Relaxed structures: VO2

In VO2, one O atom in 16 (site 1 of 2) was replaced by H or Cl. All runs used one cell of 24 atoms, in which the atoms and the lattice relaxed.

H substituting for O (site 1 of 2) in VO2 (Pnma), 1 in 16, spin-polarized, relaxed in r2SCAN:
24
Lattice="-0.0469 2.8673 4.7772 -0.0469 -2.8673 4.7772 9.3389 0 -0.0912" pbc="T T T"
O 4.834 -0.726 1.336
H 2.498 0.717 1.771
V 5.895 0.717 1.898
V 3.408 -0.791 2.788
O 6.792 -0.701 2.924
O 4.34 0.717 3.318
O 9.05 -2.15 3.674
O 9.057 0.717 3.719
O 2.166 -0.709 4.135
O 2.166 2.142 4.135
V 7.966 -0.704 4.315
V 7.966 2.138 4.315
V 1.128 -2.15 5.039
V 1.23 0.717 5.107
O 7.114 -2.15 5.316
O 7.116 0.717 5.335
O 0.269 -0.73 5.795
O 0.269 2.164 5.795
O 4.787 -0.707 6.113
O 2.473 0.717 6.56
V 5.88 0.717 6.698
V 3.361 -0.643 7.565
O 6.745 -0.732 7.701
O 4.43 0.717 8.207

H substituting for O (site 1 of 2) in VO2 (Pnma), 1 in 16, spin-polarized, relaxed in PBEsol:
24
Lattice="-0.0589 2.8299 4.7472 -0.0589 -2.8299 4.7472 9.34 0 -0.1141" pbc="T T T"
O 4.833 -0.71 1.303
H 2.536 0.707 1.698
V 5.903 0.707 1.941
V 3.417 -0.777 2.698
O 6.751 -0.695 2.981
O 4.343 0.707 3.307
O 9.025 -2.122 3.601
O 9.039 0.707 3.663
O 2.126 -0.708 4.008
O 2.126 2.123 4.008
V 7.964 -0.692 4.351
V 7.964 2.106 4.351
V 1.12 -2.122 4.889
V 1.209 0.707 5.017
O 7.139 -2.122 5.365
O 7.126 0.707 5.374
O 0.25 -0.729 5.749
O 0.25 2.144 5.749
O 4.774 -0.705 6.05
O 2.46 0.707 6.419
V 5.855 0.707 6.707
V 3.358 -0.638 7.445
O 6.692 -0.72 7.728
O 4.404 0.707 8.161

H substituting for O (site 1 of 2) in VO2 (Pnma), 1 in 16, spin-polarized, relaxed in r2SCAN+rVV10:
24
Lattice="-0.0458 2.8562 4.7344 -0.0458 -2.8562 4.7344 9.241 0 -0.0891" pbc="T T T"
O 4.723 -0.719 1.289
V 5.813 0.714 1.824
H 2.451 0.714 1.852
V 3.384 -0.782 2.819
O 6.745 -0.702 2.814
O 4.369 0.714 3.317
O 9.007 -2.142 3.625
O 9.011 0.714 3.659
O 2.172 -0.7 4.18
V 7.893 -0.704 4.211
O 2.172 2.128 4.18
V 7.893 2.132 4.211
V 1.125 -2.142 5.06
V 1.198 0.714 5.131
O 7.022 -2.142 5.194
O 7.016 0.714 5.205
O 0.22 -0.724 5.78
O 0.22 2.152 5.78
O 4.677 -0.709 6.023
O 2.418 0.714 6.579
V 5.789 0.714 6.57
O 6.699 -0.726 7.549
V 3.338 -0.647 7.553
O 4.439 0.714 8.152

Cl substituting for O (site 1 of 2) in VO2 (Pnma), 1 in 16, spin-polarized, relaxed in r2SCAN:
24
Lattice="0.1435 2.8957 4.9263 0.1435 -2.8957 4.9263 9.6625 0 0.269" pbc="T T T"
O 5.337 -0.755 1.806
V 6.252 0.728 2.5
V 3.624 -0.845 2.887
O 7.081 -0.675 3.62
O 4.441 0.728 3.572
O 2.202 -0.706 4.025
O 2.202 2.163 4.025
O 9.319 -2.167 4.087
O 9.435 0.728 4.288
V 1.107 -2.167 4.877
V 8.351 -0.664 4.955
V 8.351 2.121 4.955
V 1.446 0.728 5.183
O 0.484 -0.782 5.848
O 0.484 2.239 5.848
O 7.668 -2.167 6.036
O 7.668 0.728 6.085
Cl 3.088 -2.167 6.215
O 5.48 -0.684 6.733
O 2.966 0.728 6.687
V 6.461 0.728 7.499
V 3.768 -0.593 7.813
O 7.224 -0.764 8.547
O 4.748 0.728 8.647

Cl substituting for O (site 1 of 2) in VO2 (Pnma), 1 in 16, spin-polarized, relaxed in PBEsol:
24
Lattice="0.1196 2.8625 4.8731 0.1196 -2.8625 4.8731 9.5727 0 0.222" pbc="T T T"
O 5.25 -0.753 1.727
V 6.166 0.72 2.456
V 3.583 -0.844 2.817
O 4.43 0.72 3.519
O 6.981 -0.667 3.577
O 9.204 -2.142 3.948
O 2.173 -0.678 3.962
O 2.173 2.118 3.962
O 9.356 0.72 4.181
V 1.054 -2.142 4.826
V 8.289 -0.665 4.894
V 8.289 2.105 4.894
V 1.456 0.72 5.099
O 0.427 -0.754 5.809
O 0.427 2.195 5.809
O 7.574 -2.142 5.965
O 7.576 0.72 6.012
Cl 3.034 -2.142 6.114
O 5.369 -0.669 6.6
O 2.837 0.72 6.554
V 6.373 0.72 7.409
V 3.702 -0.578 7.69
O 7.101 -0.755 8.45
O 4.691 0.72 8.569

Cl substituting for O (site 1 of 2) in VO2 (Pnma), 1 in 16, spin-polarized, relaxed in r2SCAN+rVV10:
24
Lattice="0.1392 2.8863 4.8483 0.1392 -2.8863 4.8483 9.6488 0 0.2568" pbc="T T T"
O 5.312 -0.754 1.741
V 6.228 0.726 2.45
V 3.624 -0.843 2.842
O 4.448 0.726 3.536
O 7.054 -0.671 3.561
O 9.307 -2.16 3.977
O 2.193 -0.702 3.958
O 2.193 2.154 3.958
O 9.431 0.726 4.186
V 1.089 -2.16 4.81
V 8.355 -0.661 4.867
V 8.355 2.114 4.867
V 1.456 0.726 5.115
O 0.468 -0.777 5.784
O 0.468 2.229 5.784
O 7.66 -2.16 5.934
O 7.661 0.726 5.991
Cl 3.073 -2.16 6.114
O 5.452 -0.68 6.59
O 2.946 0.726 6.561
V 6.438 0.726 7.377
V 3.763 -0.591 7.69
O 7.194 -0.763 8.409
O 4.748 0.726 8.537
